Crystal record: Cs2SiCl3F3 (Fmm2)

Cs2SiCl3F3 was built from Cs2GeF6 (Fm-3m) by replacing Ge by Si, then replacing 50% of the F by Cl in an ordered pattern.

The geometry is from r2SCAN (VASP, 520 eV cutoff) under symmetry constraints. Single-point runs followed with the hybrid HSE06@PBE (GPAW). Values from PBEsol (GPAW) follow a separate relaxation.

Computing times, on virtual CPUs of a shared Intel Xeon server
Method | k-points | One run
r2SCAN (VASP) | 6×6×6 | not given
r2SCAN (GPAW) | 6×6×6 | 6 min on 8 CPUs
PBEsol (GPAW) | 6×6×6 | 5 min on 2 CPUs
r2SCAN+rVV10 (VASP) | 6×6×6 | not given
HSE06@PBE (GPAW) | 3×3×3 | 2.9 min on 2 CPUs
One run is the wall time to compute the 9-atom cell from scratch, at fixed geometry with those k-points, plus any analysis of its bands, orbitals and charges, which differs between methods.

Band gap (eV): r2SCAN gives 5.31, HSE06@PBE gives 6.06, PBEsol gives 4.64
Formation energy (eV/atom): r2SCAN gives −2.594, PBEsol gives −2.406
Volume per atom (Å³): r2SCAN gives 26.17, PBEsol gives 25.69
Harmonic-mean electron mass (m_e): r2SCAN gives 0.567, PBEsol gives 0.571
Harmonic-mean hole mass (m_e): r2SCAN gives 1.54, PBEsol gives 1.45

In r2SCAN the gap is direct; the valence edge is mainly Cl p. Local-orbital LDA in the program CP2K disagrees on the volume per atom, giving 23.36 Å³.

At 0 K, the machine-learned potential SevenNet-l3i5 finds a vibration that is very soft or unstable.

The crystal is orthorhombic (Fmm2). Its primitive cell in POSCAR format:
Cs2SiCl3F3
1.0
0 4.7304 5.0164
4.9621 0 5.0164
4.9621 4.7304 0
F Cl Si Cs
3 3 1 2
Direct
0.8283 0.8385 0.1717
0.1615 0.1717 0.8385
0.8217 0.1783 0.1783
0.7547 0.2453 0.7681
0.2319 0.7681 0.2453
0.2188 0.7812 0.7812
0.9901 0.0099 0.0099
0.7465 0.7535 0.7535
0.2465 0.2535 0.2535

Cs has 6 Cl at 3.46 to 3.55 Å; Si has 3 Cl at 2.26 to 2.27 and 3 F at 1.67 Å.